Relaxed structures: FeAsO4

One point defect at a time was put into FeAsO4: Fe vacancy; As-on-Fe antisite; As interstitial. The perfect cell has 24 atoms. Its lattice was held, and the atoms relaxed.

FeAsO4 (C2), spin-polarized, relaxed in r2SCAN:
{"group": "C2", "cell": {"a": 7.408, "b": 7.823, "c": 5.241, "beta": 134.93}, "sites": [["As", "2b", 0, 0.25, 0.5], ["Fe", "2a", 0, 0.0001, 0], ["O", "4c", 0.1308, 0.1292, 0.399], ["O", "4c", 0.2316, 0.3708, 0.8617]]}

A neutral Fe vacancy in FeAsO4 (C2), 24-atom cell, spin-polarized, relaxed in PBEsol:
{"group": "C2", "cell": {"a": 16.7, "b": 7.855, "c": 7.46, "beta": 116.4}, "sites": [["As", "4c", 0.1082, 0.7539, 0.4169], ["As", "4c", 0.1136, 0.2476, 0.8444], ["Fe", "2a", 0, 0.4979, 0], ["Fe", "4c", 0.231, 0.9867, 0.236], ["O", "4c", 0.0114, 0.2037, 0.6587], ["O", "4c", 0.0379, 0.6263, 0.2334], ["O", "4c", 0.0483, 0.8238, 0.5589], ["O", "4c", 0.0988, 0.3841, 0.0081], ["O", "4c", 0.1456, 0.9164, 0.3256], ["O", "4c", 0.164, 0.0699, 0.9826], ["O", "4c", 0.1885, 0.3283, 0.7676], ["O", "4c", 0.1988, 0.6604, 0.599]]}

A neutral Fe vacancy in FeAsO4 (C2), 24-atom cell, spin-polarized, relaxed in r2SCAN:
{"group": "C2", "cell": {"a": 16.583, "b": 7.823, "c": 7.408, "beta": 116.5}, "sites": [["As", "4c", 0.1083, 0.7558, 0.4179], ["As", "4c", 0.1127, 0.2451, 0.8398], ["Fe", "2a", 0, 0.4951, 0], ["Fe", "4c", 0.2307, 0.988, 0.2339], ["O", "4c", 0.0081, 0.2069, 0.6565], ["O", "4c", 0.0391, 0.6255, 0.237], ["O", "4c", 0.049, 0.8241, 0.5602], ["O", "4c", 0.0995, 0.3788, 0.0074], ["O", "4c", 0.1437, 0.9176, 0.3232], ["O", "4c", 0.1637, 0.0666, 0.9732], ["O", "4c", 0.1857, 0.3279, 0.7601], ["O", "4c", 0.1997, 0.6663, 0.6014]]}

A neutral As-on-Fe antisite in FeAsO4 (C2), 24-atom cell, spin-polarized, relaxed in PBEsol:
{"group": "C2", "cell": {"a": 16.7, "b": 7.855, "c": 7.46, "beta": 116.4}, "sites": [["As", "2a", 0, 0.0504, 0], ["As", "4c", 0.114, 0.7671, 0.8659], ["As", "4c", 0.1311, 0.2298, 0.4076], ["Fe", "2b", 0, 0.5044, 0.5], ["Fe", "4c", 0.2362, 0.4871, 0.232], ["O", "4c", 0.0229, 0.6553, 0.7105], ["O", "4c", 0.0556, 0.0714, 0.3072], ["O", "4c", 0.0864, 0.8949, 0.0195], ["O", "4c", 0.0974, 0.3712, 0.5346], ["O", "4c", 0.148, 0.3368, 0.2271], ["O", "4c", 0.1578, 0.8881, 0.7438], ["O", "4c", 0.193, 0.6252, 0.0075], ["O", "4c", 0.2321, 0.1456, 0.5648]]}

A neutral As-on-Fe antisite in FeAsO4 (C2), 24-atom cell, spin-polarized, relaxed in r2SCAN:
{"group": "C2", "cell": {"a": 16.583, "b": 7.823, "c": 7.408, "beta": 116.5}, "sites": [["As", "2a", 0, 0.0522, 0], ["As", "4c", 0.1128, 0.7691, 0.8649], ["As", "4c", 0.1316, 0.2276, 0.4088], ["Fe", "2b", 0, 0.5031, 0.5], ["Fe", "4c", 0.2355, 0.4867, 0.2307], ["O", "4c", 0.0218, 0.6565, 0.7116], ["O", "4c", 0.0567, 0.068, 0.3099], ["O", "4c", 0.0855, 0.8959, 0.0189], ["O", "4c", 0.0986, 0.3675, 0.5379], ["O", "4c", 0.1467, 0.3359, 0.2268], ["O", "4c", 0.156, 0.8906, 0.7426], ["O", "4c", 0.1927, 0.629, 0.006], ["O", "4c", 0.2335, 0.1455, 0.5629]]}

A neutral As interstitial in FeAsO4 (C2), 24-atom cell, spin-polarized, relaxed in PBEsol:
25
Lattice="5.2692 -5.2815 0 0 0 7.8554 -7.9172 -2.6542 3.9277" pbc="T T T"
O 3.913 -5.642 0.709
O 1.343 -4.889 1.586
As 2.92 -5.343 2.049
O -2.372 -1.52 2.935
O 3.563 -4.13 3.051
O -2.745 -4.232 3.858
Fe -2.49 -2.435 4.534
O 1.143 -3.168 4.555
O -3.806 -1.891 5.613
O -0.992 -1.927 5.81
As 0.368 -3.022 6.033
As -5.465 -2.298 6.151
O -5.236 -4.017 6.482
O -0.209 -4.473 6.651
Fe 4.556 -5.476 6.825
O 1.409 -2.388 7.284
O -0.108 -6.99 7.82
Fe -5.104 -5.249 7.774
Fe -0.129 -5.283 8.378
O -1.76 -4.682 9.127
O -4.46 -4.045 9.458
O -3.798 -6.402 10.159
As -3.047 -4.882 10.173
O -6.813 -2.619 10.2
As -5.573 -3.467 10.994
